Relaxed structures: ScRuNiAl

In ScRuNiAl, every Al atom was replaced by Ga or In. Each began in the structure of ScRuNiAl, and the atoms and the lattice relaxed within its symmetry.

ScRuNiAl (F-43m), relaxed in r2SCAN (our DFT code):
{"group": "F-43m", "cell": {"a": 6.09}, "sites": [["Al", "4b", 0, 0, 0.5], ["Ni", "4c", 0.25, 0.25, 0.25], ["Ru", "4d", 0.25, 0.25, 0.75], ["Sc", "4a", 0, 0, 0]]}

ScRuNiAl (F-43m), relaxed in BLYP (VASP):
{"group": "F-43m", "cell": {"a": 6.214}, "sites": [["Al", "4b", 0, 0, 0.5], ["Ni", "4c", 0.25, 0.25, 0.25], ["Ru", "4d", 0.25, 0.25, 0.75], ["Sc", "4a", 0, 0, 0]]}

ScRuNiAl (F-43m), relaxed in GAM (VASP):
{"group": "F-43m", "cell": {"a": 6.149}, "sites": [["Al", "4b", 0, 0, 0.5], ["Ni", "4c", 0.25, 0.25, 0.25], ["Ru", "4d", 0.25, 0.25, 0.75], ["Sc", "4a", 0, 0, 0]]}

ScRuNiAl (F-43m), relaxed in r2SCAN+rVV10 (VASP):
{"group": "F-43m", "cell": {"a": 6.086}, "sites": [["Al", "4b", 0, 0, 0.5], ["Ni", "4c", 0.25, 0.25, 0.25], ["Ru", "4d", 0.25, 0.25, 0.75], ["Sc", "4a", 0, 0, 0]]}

ScRuNiGa (F-43m), relaxed in PBEsol (our DFT code):
{"group": "F-43m", "cell": {"a": 6.055}, "sites": [["Ga", "4b", 0, 0, 0.5], ["Ni", "4c", 0.25, 0.25, 0.25], ["Ru", "4d", 0.25, 0.25, 0.75], ["Sc", "4a", 0, 0, 0]]}

ScRuNiGa (F-43m), relaxed in GAM (VASP):
{"group": "F-43m", "cell": {"a": 6.161}, "sites": [["Ga", "4b", 0, 0, 0.5], ["Ni", "4c", 0.25, 0.25, 0.25], ["Ru", "4d", 0.25, 0.25, 0.75], ["Sc", "4a", 0, 0, 0]]}

ScRuNiGa (F-43m), relaxed in r2SCAN+rVV10 (VASP):
{"group": "F-43m", "cell": {"a": 6.081}, "sites": [["Ga", "4b", 0, 0, 0.5], ["Ni", "4c", 0.25, 0.25, 0.25], ["Ru", "4d", 0.25, 0.25, 0.75], ["Sc", "4a", 0, 0, 0]]}

ScRuNiGa (F-43m), relaxed in HSE06 (our DFT code):
{"group": "F-43m", "cell": {"a": 6.087}, "sites": [["Ga", "4b", 0, 0, 0.5], ["Ni", "4c", 0.25, 0.25, 0.25], ["Ru", "4d", 0.25, 0.25, 0.75], ["Sc", "4a", 0, 0, 0]]}

ScRuNiIn (F-43m), relaxed in BLYP (VASP):
{"group": "F-43m", "cell": {"a": 6.469}, "sites": [["In", "4b", 0, 0, 0.5], ["Ni", "4c", 0.25, 0.25, 0.25], ["Ru", "4d", 0.25, 0.25, 0.75], ["Sc", "4a", 0, 0, 0]]}

ScRuNiIn (F-43m), relaxed in GAM (VASP):
{"group": "F-43m", "cell": {"a": 6.412}, "sites": [["In", "4b", 0, 0, 0.5], ["Ni", "4c", 0.25, 0.25, 0.25], ["Ru", "4d", 0.25, 0.25, 0.75], ["Sc", "4a", 0, 0, 0]]}

ScRuNiIn (F-43m), relaxed in r2SCAN+rVV10 (VASP):
{"group": "F-43m", "cell": {"a": 6.31}, "sites": [["In", "4b", 0, 0, 0.5], ["Ni", "4c", 0.25, 0.25, 0.25], ["Ru", "4d", 0.25, 0.25, 0.75], ["Sc", "4a", 0, 0, 0]]}

ScRuNiGa (F-43m), held on the lattice of ScRuNiAl, spin-polarized, relaxed in r2SCAN (our DFT code):
{"group": "F-43m", "cell": {"a": 6.09}, "sites": [["Ga", "4b", 0, 0, 0.5], ["Ni", "4c", 0.25, 0.25, 0.25], ["Ru", "4d", 0.25, 0.25, 0.75], ["Sc", "4a", 0, 0, 0]]}

ScRuNiGa (F-43m), held on the lattice of ScRuNiAl, spin-polarized, relaxed in PBEsol (our DFT code):
{"group": "F-43m", "cell": {"a": 6.061}, "sites": [["Ga", "4b", 0, 0, 0.5], ["Ni", "4c", 0.25, 0.25, 0.25], ["Ru", "4d", 0.25, 0.25, 0.75], ["Sc", "4a", 0, 0, 0]]}

ScRuNiGa (F-43m), held on the lattice of ScRuNiAl, spin-polarized, relaxed in GAM (VASP):
{"group": "F-43m", "cell": {"a": 6.149}, "sites": [["Ga", "4b", 0, 0, 0.5], ["Ni", "4c", 0.25, 0.25, 0.25], ["Ru", "4d", 0.25, 0.25, 0.75], ["Sc", "4a", 0, 0, 0]]}

ScRuNiGa (F-43m), held on the lattice of ScRuNiAl, spin-polarized, relaxed in r2SCAN+rVV10 (VASP):
{"group": "F-43m", "cell": {"a": 6.086}, "sites": [["Ga", "4b", 0, 0, 0.5], ["Ni", "4c", 0.25, 0.25, 0.25], ["Ru", "4d", 0.25, 0.25, 0.75], ["Sc", "4a", 0, 0, 0]]}
